Relaxed structures: Zn4S3Te

In Zn4S3Te at 4 GPa, every Zn atom was replaced by Mg or Cd. Each began in the structure of Zn4S3Te, and the atoms and the lattice relaxed at 4 GPa within its symmetry.

Mg4S3Te (Cm), at 4 GPa, relaxed in PBE (VASP):
{"group": "Cm", "cell": {"a": 14.781, "b": 4.118, "c": 7.027, "beta": 117.34}, "sites": [["Mg", "2a", 0.0205, 0.5, 0.8508], ["Mg", "2a", 0.2317, 0.5, 0.3759], ["Mg", "2a", 0.2541, 0, 0.94], ["Mg", "2a", 0.499, 0.5, 0.3436], ["S", "2a", 0.0488, 0.5, 0.2222], ["S", "2a", 0.0696, 0, 0.7377], ["S", "2a", 0.3108, 0.5, 0.1431], ["Te", "2a", 0.3156, 0, 0.6367]]}

Cd4S3Te (Cm), at 4 GPa, relaxed in PBE (VASP):
{"group": "Cm", "cell": {"a": 15.541, "b": 4.228, "c": 7.253, "beta": 117.46}, "sites": [["Cd", "2a", 0.0158, 0.5, 0.8425], ["Cd", "2a", 0.2308, 0.5, 0.3802], ["Cd", "2a", 0.2553, 0, 0.9376], ["Cd", "2a", 0.4979, 0.5, 0.342], ["S", "2a", 0.05, 0.5, 0.2214], ["S", "2a", 0.0713, 0, 0.7373], ["S", "2a", 0.3128, 0.5, 0.1498], ["Te", "2a", 0.3161, 0, 0.6392]]}
